Triclinic La4TiV2O12 from first principles

The starting structure is that of La4Ti3O12 (R-3), with the Ti on one of its sites replaced by V.

VASP relaxed the atoms and the lattice in PBE+U, with PBE PAW potentials (O, Ti_pv, V_pv, La), a 520 eV cutoff, Gaussian smearing of 0.05 eV, U = 3.25 eV on V d and 5×5×5 k-points along the computed cell's own vectors. r2SCAN was run once at that geometry, with no U, from the same starting spins. The spins are collinear and spin–orbit coupling is left out, so no moment has an orbital part. An atom's moment is the part within a sphere round it, so the atoms' moments needn't add up to the cell's. In a test, such moments on V to Ni lay typically 0.2 to 0.4 μB from measured ordered moments. In a test, a search of spin orders like the one below ended with antiparallel spins for three in four known antiferromagnets, and with parallel ones for seven in eight ferromagnets.

Computing times, on virtual CPUs of a shared Intel Xeon server
Method | k-points | Work | Runs | Total CPU time
PBE+U (VASP) | 5×5×5 | 1 cell of 19 atoms, relaxed | 16 | 23 h
r2SCAN (VASP) | 5×5×5 | 1 cell of 19 atoms, fixed geometry | 1 | 4.2 h
A total includes any relaxation, mostly from another method's geometry, and further runs for band edges, spin states, other properties or references, whose cells and meshes can differ.

The PBE+U formation energy is against the pure elements, each relaxed by the same method but with no U on V. It includes the fitted corrections of Wang et al. (2021) that the Materials Project uses: −0.687 eV for each O and −1.700 eV for each V. In a test on known compounds, such values lay typically 0.05 eV per atom from measured enthalpies, and over 0.18 in one case of ten. It doesn't show whether the crystal is stable against other compounds.

Net spin moment of the 19-atom cell: PBE+U gives 0.00 μB, r2SCAN gives 0.00 μB
Formation energy: PBE+U gives −3.449 eV/atom
Volume: PBE+U gives 12.47 Å³ per atom

In PBE+U the state given has antiparallel spins that cancel, and a gap at the computed k-points. Its spins started with sizes of 3 μB on V. The crystal was first relaxed from a start with parallel spins, and one other pattern of signs was then tried at that geometry. That lay 110 meV per atom of V below the first state, so it was relaxed in its turn and was taken further. The first had parallel spins, with a net moment of 2.00 μB for this cell. An order that wasn't tried may lie lower. While the symmetry was kept, the lowest of these states had partly filled d levels and no gap. So it was relaxed again with no symmetry, which lets the d orbitals fill otherwise. That lowered it by 46 meV per atom, and gave the structure and values here. The orders weren't compared again. Any distortions of under 0.02 Å were then averaged out. The crystal started in the space group R-3 and ended in P1. That change may belong to this one state at 0 K, and need not be seen in a sample.

The crystal is triclinic (P1). Its 19-atom cell in POSCAR format:
La4TiV2O12
1.0
-5.5989 -0.0151 0.0114
2.7864 -4.8239 -0.0018
2.7857 1.6109 8.7524
O Ti V La
12 1 2 4
Direct
0.3153 0.4434 0.6319
0.1833 0.8892 0.6368
0.7426 0.3069 0.6324
0.6761 0.5704 0.3657
0.8182 0.1327 0.3633
0.2554 0.708 0.3641
0.9723 0.2649 0.1202
0.5943 0.8555 0.867
0.1456 0.2826 0.8727
0.0407 0.726 0.8822
0.4058 0.1434 0.132
0.8405 0.6926 0.1186
0.0009 0.0016 0.9987
0.1572 0.5788 0.7303
0.8414 0.4251 0.2673
0.7328 0.8713 0.5965
0.275 0.1381 0.4016
0.4214 0.7116 0.1393
0.5776 0.2863 0.8589

Spin moments in μB, in the same order of atoms:
PBE+U: −0.04 0.00 0.00 0.00 0.04 0.00 0.00 0.00 0.00 −0.01 0.00 0.01 0.00 0.98 −0.98 0.00 0.00 0.00 0.00
r2SCAN: −0.05 0.00 0.01 0.00 0.05 −0.01 0.00 0.01 0.00 −0.01 0.00 0.01 0.00 0.95 −0.95 0.00 0.00 0.00 0.01